Computed properties of ZrSi4CGe4 (Cm)

ZrSi4CGe4 was built from SnSi4CGe4 (Cm; itself made from SiGe by substitution) by replacing Sn by Zr.

GPAW relaxed the cell in PBEsol, with GPAW's PBE PAW data sets, plane waves to 550 eV, Gaussian smearing of 0.1 eV. A copy was also relaxed with the machine-learned potential PET-MAD-S 1.6.

Computing times, on virtual CPUs of a shared Intel Xeon server
Method | k-points | One run
PBEsol (GPAW) | 8×8×8 | 7.1 min on 8 CPUs
PET-MAD-S 1.6 | n/a | under 1 s on 1 CPU
One run is the wall time to compute the 10-atom cell from scratch, at fixed geometry with those k-points, plus any analysis of its bands, orbitals and charges, which differs between methods.

A machine-learned potential finds that this structure, once disturbed, distorts and gains at least 53 meV per atom. In a related crystal, the density of states at E_F still moved on a denser k-mesh. The formation energy's elemental references include diamond-cubic C. The density of states is a broadened average over interpolated bands, and can be 20% or more from the value at the Fermi level itself.

Method | Formation energy (eV/atom) | Volume per atom (Å³) | Density of states at E_F (states/eV per atom)
PBEsol | 0.196 | 19.24 | 0.35
PET-MAD-S 1.6 | 0.179 | 19.69 | n/a

It has no band gap in PBEsol. The tight-binding model GFN1-xTB has no result, as it failed a test of convergence.

At 0 K, PET-MAD-S 1.6 finds it unstable against strain. In PBEsol it is unstable against its elements.

The crystal is monoclinic (Cm). Its primitive cell in POSCAR format:
ZrSi4CGe4
1.0
0.982 -3.3264 0
5.8526 3.536 0.0623
1.3548 2.2081 8.4047
C Si Ge Zr
1 4 4 1
Direct
0.4334 0.0165 0.8503
0.9831 0.0104 0.9558
0.4082 0.1751 0.6412
0.5839 0.7838 0.384
0.7955 0.3622 0.2289
0.5862 0.5393 0.6331
0.7878 0.1028 0.4729
0.9695 0.7333 0.2056
0.1888 0.3291 0.0485
0.2636 0.6975 0.8298